Relaxed structures: ZrSn4S2Se8

One point defect at a time was put into ZrSn4S2Se8: Se vacancy (site 1 of 8); Se vacancy (site 5 of 8). The perfect cell has 45 atoms. Its lattice was held, and the atoms relaxed.

A neutral Se vacancy (site 1 of 8) in ZrSn4S2Se8 (P3m1), 45-atom cell, relaxed in r2SCAN+D3(BJ):
44
Lattice="0 -6.5636 0 -5.6843 -3.2818 0 0 0 -30.819" pbc="T T T"
Se -3.999 -4.499 -29.314
Se -0.224 -4.483 -29.336
Se -2.097 -1.238 -29.336
Se -4.082 -8.531 -26.28
Se -1.848 -5.837 -26.28
Sn -1.676 -3.158 -25.174
Sn -5.646 -9.571 -24.434
Sn -3.53 -6.671 -24.434
Se -3.547 -4.238 -23.367
Se -5.579 -7.455 -22.975
Se -1.665 -1.108 -22.975
Se -5.488 -5.359 -19.977
Se -1.707 -5.363 -19.98
Se -3.601 -2.082 -19.98
Zr -3.598 -6.458 -18.383
Zr -5.494 -3.173 -18.383
Zr -1.706 -3.176 -18.391
S -5.496 -7.549 -17.03
S -3.6 -4.269 -17.029
S -1.705 -0.989 -17.03
Se -5.649 -5.452 -13.963
Se -1.86 -5.452 -13.962
Se -3.754 -2.17 -13.962
Sn -3.76 -6.549 -12.378
Sn -5.655 -3.268 -12.378
Sn -1.866 -3.268 -12.378
Se -5.661 -7.646 -10.793
Se -3.766 -4.365 -10.793
Se -1.871 -1.083 -10.793
Se -1.98 -5.522 -7.696
Se -3.875 -2.239 -7.696
Se -0.085 -2.239 -7.695
Sn -3.88 -6.619 -6.109
Sn -1.986 -3.337 -6.11
Sn -0.091 -0.055 -6.109
Se -3.885 -4.434 -4.527
Se -0.098 -4.434 -4.526
Se -1.992 -1.153 -4.526
S -4.003 -8.872 -1.513
S -2.104 -5.598 -1.513
S -0.192 -2.301 -1.524
Sn -4.001 -6.683 -0.082
Sn -2.102 -3.404 -0.105
Sn -0.207 -0.128 -0.082

A neutral Se vacancy (site 1 of 8) in ZrSn4S2Se8 (P3m1), 45-atom cell, relaxed in rVV10:
44
Lattice="0 -6.7108 0 -5.8117 -3.3554 0 0 0 -30.2782" pbc="T T T"
Se -0.251 -4.574 -28.769
Se -2.147 -1.29 -28.769
Se -4.099 -4.606 -28.733
Se -4.182 -8.736 -25.931
Se -1.906 -5.969 -25.931
Sn -1.735 -3.241 -24.829
Sn -5.76 -9.796 -24.024
Sn -3.613 -6.805 -24.024
Se -3.602 -4.319 -22.914
Se -5.724 -7.611 -22.56
Se -1.702 -1.156 -22.56
Se -5.592 -5.468 -19.674
Se -1.727 -5.473 -19.678
Se -3.664 -2.118 -19.678
Zr -3.663 -6.594 -18.061
Zr -5.603 -3.235 -18.061
Zr -1.73 -3.238 -18.074
S -5.602 -7.708 -16.726
S -3.663 -4.354 -16.725
S -1.726 -1.001 -16.726
Se -5.776 -5.574 -13.746
Se -1.902 -5.575 -13.746
Se -3.839 -2.219 -13.746
Sn -3.849 -6.699 -12.121
Sn -5.786 -3.343 -12.121
Sn -1.912 -3.343 -12.122
Se -5.795 -7.822 -10.493
Se -3.857 -4.466 -10.493
Se -1.92 -1.112 -10.493
Se -2.022 -5.646 -7.613
Se -3.961 -2.287 -7.613
Se -0.083 -2.288 -7.611
Sn -3.968 -6.768 -5.981
Sn -2.032 -3.413 -5.985
Sn -0.094 -0.056 -5.981
Se -3.975 -4.535 -4.36
Se -0.107 -4.536 -4.358
Se -2.043 -1.184 -4.358
S -4.106 -9.072 -1.559
S -2.158 -5.735 -1.559
S -0.19 -2.349 -1.578
Sn -4.101 -6.833 -0.089
Sn -2.158 -3.485 -0.132
Sn -0.217 -0.139 -0.089

A neutral Se vacancy (site 5 of 8) in ZrSn4S2Se8 (P3m1), 45-atom cell, relaxed in r2SCAN+D3(BJ):
44
Lattice="0 -6.5636 0 -5.6843 -3.2818 0 0 0 -30.819" pbc="T T T"
Se -1.956 -7.623 -29.321
Se -3.851 -4.341 -29.321
Se -0.061 -4.341 -29.321
Se -5.638 -5.497 -26.213
Se -1.848 -5.497 -26.213
Se -3.743 -2.216 -26.213
Sn -3.738 -6.595 -24.627
Sn -5.632 -3.313 -24.627
Sn -1.843 -3.313 -24.627
Se -5.627 -7.692 -23.042
Se -3.732 -4.41 -23.042
Se -1.837 -1.128 -23.042
Se -5.504 -5.575 -19.968
Se -1.708 -5.578 -19.967
Se -3.603 -2.297 -19.967
Zr -3.601 -6.674 -18.375
Zr -5.497 -3.392 -18.375
Zr -1.707 -3.391 -18.375
S -5.494 -7.762 -17.024
S -3.605 -4.49 -17.024
S -1.709 -1.202 -17.002
Se -1.554 -5.272 -14.001
Se -3.792 -2.583 -14.001
Sn -3.956 -6.469 -12.885
Sn -5.673 -9.597 -12.158
Sn -2.105 -3.417 -12.158
Se -2.083 -7.55 -11.089
Se -3.97 -4.417 -10.695
Se -0.055 -4.201 -10.695
Se -3.94 -8.658 -7.686
Se -2.052 -5.387 -7.686
Se -0.162 -2.095 -7.682
Sn -3.939 -6.478 -6.097
Sn -0.154 -6.475 -6.098
Sn -2.05 -3.194 -6.098
Se -2.043 -7.573 -4.511
Se -3.94 -4.29 -4.517
Se -0.15 -4.29 -4.517
S -3.86 -8.712 -1.506
S -1.965 -5.43 -1.506
S -0.07 -2.149 -1.506
Sn -3.856 -6.526 -0.08
Sn -0.066 -6.526 -0.08
Sn -1.961 -3.245 -0.08

A neutral Se vacancy (site 5 of 8) in ZrSn4S2Se8 (P3m1), 45-atom cell, relaxed in rVV10:
44
Lattice="0 -6.7108 0 -5.8117 -3.3554 0 0 0 -30.2782" pbc="T T T"
Se -2.007 -7.79 -28.761
Se -3.945 -4.434 -28.76
Se -0.071 -4.434 -28.76
Se -5.762 -5.622 -25.861
Se -1.888 -5.622 -25.861
Se -3.825 -2.266 -25.861
Sn -3.815 -6.746 -24.23
Sn -5.752 -3.391 -24.231
Sn -1.878 -3.391 -24.231
Se -5.743 -7.87 -22.605
Se -3.806 -4.514 -22.605
Se -1.868 -1.159 -22.605
Se -5.624 -5.702 -19.655
Se -1.743 -5.706 -19.654
Se -3.679 -2.35 -19.654
Zr -3.677 -6.826 -18.038
Zr -5.617 -3.471 -18.048
Zr -1.741 -3.468 -18.048
S -5.612 -7.938 -16.712
S -3.682 -4.594 -16.712
S -1.744 -1.231 -16.683
Se -1.564 -5.396 -13.779
Se -3.859 -2.66 -13.779
Sn -4.003 -6.637 -12.654
Sn -5.797 -9.829 -11.881
Sn -2.136 -3.488 -11.881
Se -2.135 -7.716 -10.767
Se -4.045 -4.549 -10.406
Se -0.021 -4.29 -10.406
Se -4.042 -8.841 -7.609
Se -2.114 -5.502 -7.609
Se -0.188 -2.129 -7.599
Sn -4.041 -6.616 -5.977
Sn -0.172 -6.612 -5.972
Sn -2.11 -3.258 -5.972
Se -4.04 -4.379 -4.355
Se -0.166 -4.379 -4.355
Se -2.101 -7.735 -4.345
S -3.962 -8.899 -1.562
S -2.024 -5.542 -1.562
S -0.086 -2.188 -1.563
Sn -3.954 -6.666 -0.101
Sn -0.079 -6.666 -0.101
Sn -2.017 -3.311 -0.101
